Relaxed structures: Hg2ZnTe3

In Hg2ZnTe3, every Te atom was replaced by S or Se. Each began in the structure of Hg2ZnTe3, and the atoms and the lattice relaxed within its symmetry.

Hg2ZnTe3 (C2), relaxed in PBE (our DFT code):
{"group": "C2", "cell": {"a": 7.503, "b": 4.929, "c": 10.365, "beta": 94.42}, "sites": [["Hg", "4c", 0.1558, 0.1582, 0.6722], ["Te", "2b", 0, 0.5234, 0.5], ["Te", "4c", 0.2426, 0.2799, 0.1447], ["Zn", "2a", 0, 0.6005, 0]]}

Hg2ZnTe3 (C2), relaxed in LDA (VASP):
{"group": "C2", "cell": {"a": 7.377, "b": 4.496, "c": 9.95, "beta": 91.94}, "sites": [["Hg", "4c", 0.1776, 0.1875, 0.6715], ["Te", "2b", 0, 0.5708, 0.5], ["Te", "4c", 0.2379, 0.2449, 0.1506], ["Zn", "2a", 0, 0.5643, 0]]}

Hg2ZnS3 (C2), relaxed in PBE (our DFT code):
{"group": "C2", "cell": {"a": 6.219, "b": 5.127, "c": 9.597, "beta": 96.51}, "sites": [["Hg", "4c", 0.1046, 0.1275, 0.6836], ["S", "2b", 0, 0.4267, 0.5], ["S", "4c", 0.2499, 0.8434, 0.8663], ["Zn", "2a", 0, 0.6315, 0]]}

Hg2ZnSe3 (C2), relaxed in PBE (our DFT code):
{"group": "C2", "cell": {"a": 6.83, "b": 4.874, "c": 9.868, "beta": 95.65}, "sites": [["Hg", "4c", 0.1317, 0.1426, 0.6776], ["Se", "2b", 0, 0.4842, 0.5], ["Se", "4c", 0.2446, 0.3068, 0.1398], ["Zn", "2a", 0, 0.6171, 0]]}
